Relaxed structures: BiSbO4

Hydrostatic pressure was applied to BiSbO4. The atoms and the lattice relaxed at each pressure.

BiSbO4 (P-4m2), unstable to distortion according to a learned potential, relaxed in PBEsol (Quantum ESPRESSO):
{"group": "P-4m2", "cell": {"a": 3.661, "c": 5.706}, "sites": [["Bi", "1a", 0, 0, 0], ["O", "2g", 0, 0.5, 0.3253], ["O", "2g", 0, 0.5, 0.7602], ["Sb", "1c", 0.5, 0.5, 0.5]]}

BiSbO4 (P-4m2), at 5 GPa, relaxed in PBEsol (Quantum ESPRESSO):
{"group": "P-4m2", "cell": {"a": 3.631, "c": 5.606}, "sites": [["Bi", "1a", 0, 0, 0], ["O", "2g", 0, 0.5, 0.3174], ["O", "2g", 0, 0.5, 0.7531], ["Sb", "1c", 0.5, 0.5, 0.5]]}

BiSbO4 (P-4m2), at 10 GPa, relaxed in PBEsol (Quantum ESPRESSO):
{"group": "P-4m2", "cell": {"a": 3.604, "c": 5.533}, "sites": [["Bi", "1a", 0, 0, 0], ["O", "2g", 0, 0.5, 0.3116], ["O", "2g", 0, 0.5, 0.7477], ["Sb", "1c", 0.5, 0.5, 0.5]]}

BiSbO4 (P-4m2), at 15 GPa, relaxed in PBEsol (Quantum ESPRESSO) (doubtful):
{"group": "P-4m2", "cell": {"a": 3.581, "c": 5.471}, "sites": [["Bi", "1a", 0, 0, 0], ["O", "2g", 0, 0.5, 0.3056], ["O", "2g", 0, 0.5, 0.7421], ["Sb", "1c", 0.5, 0.5, 0.5]]}
